Crystal record: Zr2AgCu3 (P3m1)

Zr2AgCu3 was built from Ti2AgCu3 (P3m1; itself made from Ti by substitution) by replacing Ti by Zr.

Method
Structure relaxed by r2SCAN in the program VASP. Relaxed separately: PBEsol (Quantum ESPRESSO), the machine-learned potential SevenNet-0 and optB86b-vdW (VASP).

Computing times, on virtual CPUs of a shared Intel Xeon server
Method | k-points | One run
r2SCAN (VASP) | 17×17×3 | not given
PBEsol (Quantum ESPRESSO) | 17×17×3 | 3.7 min on 8 CPUs
optB86b-vdW (VASP) | 17×17×3 | not given
SevenNet-0 | n/a | under 1 s on 1 CPU
One run is the wall time to compute the 6-atom cell from scratch, at fixed geometry with those k-points, plus any analysis of its bands, orbitals and charges, which differs between methods.

A machine-learned potential finds that this structure, once disturbed, distorts and gains at least 186 meV per atom. The density of states is a broadened average over interpolated bands, and can be 20% or more from the value at the Fermi level itself.

Structure
data_Zr2AgCu3
_symmetry_space_group_name_H-M 'P3m1'
_symmetry_Int_Tables_number 156
_cell_length_a 2.934
_cell_length_b 2.934
_cell_length_c 13.33
_cell_angle_alpha 90
_cell_angle_beta 90
_cell_angle_gamma 120
loop_
_atom_site_label
_atom_site_fract_x
_atom_site_fract_y
_atom_site_fract_z
Zr1 0 0 0.0717
Zr2 0 0 0.4146
Cu1 0.3333 0.6667 0.2433
Cu2 0 0 0.7641
Cu3 0.3333 0.6667 0.9002
Ag1 0.3333 0.6667 0.606

Properties
Property | r2SCAN | PBEsol | SevenNet-0 | optB86b-vdW
Formation energy (eV/atom) | 0.195 | 0.152 | 0.199 | 0.140
Volume per atom (Å³) | 16.57 | 15.91 | 17.39 | 16.49
Density of states at E_F (states/eV per atom) | 0.60 | 0.65 | n/a | 0.64

It has no band gap in r2SCAN.

Stability
At 0 K, SevenNet-0 finds almost no stiffness against one strain. In r2SCAN it is unstable against its elements.